Computed properties of BaAg3In (I4mm)

The starting structure is a calculated one from the Alexandria database (agm003716172).

Structure relaxed by r2SCAN in the program VASP. Relaxed separately: PBEsol (VASP) and the machine-learned potential PET-OMat-S.

Computing times, on virtual CPUs of a shared Intel Xeon server
Method | k-points | One run
r2SCAN (VASP) | 11×11×11 | not given
r2SCAN (GPAW) | 11×11×11 | 6.4 min on 8 CPUs
PBEsol (VASP) | 11×11×11 | not given
SCAN+rVV10 (VASP) | 11×11×11 | not given
PET-OMat-S | n/a | under 1 s on 1 CPU
One run is the wall time to compute the 5-atom cell from scratch, at fixed geometry with those k-points, plus any analysis of its bands, orbitals and charges, which differs between methods.

The density of states is a broadened average over interpolated bands, and can be 20% or more from the value at the Fermi level itself.

Property | Method and value
Formation energy (eV/atom) | r2SCAN gives −0.252, PBEsol gives −0.201, PET-OMat-S gives −0.242
Volume per atom (Å³) | r2SCAN gives 26.19, PBEsol gives 25.15, PET-OMat-S gives 27.06
Density of states within 0.4 eV of E_F (states/eV per atom) | r2SCAN gives 0.46, PBEsol gives 0.48

It has no band gap in r2SCAN.

At 0 K, PET-OMat-S finds a vibration that is very soft or unstable.

The crystal is tetragonal (I4mm). Its primitive cell in extended XYZ format, in Å:
5
Lattice="-2.5335 2.5335 5.1011 2.5335 -2.5335 5.1011 2.5335 2.5335 -5.1011" pbc="T T T"
Ag 0 0 3.727
Ag 0 2.533 2.532
Ag 2.533 0 2.532
In 0 0 6.485
Ba 0 0 0.004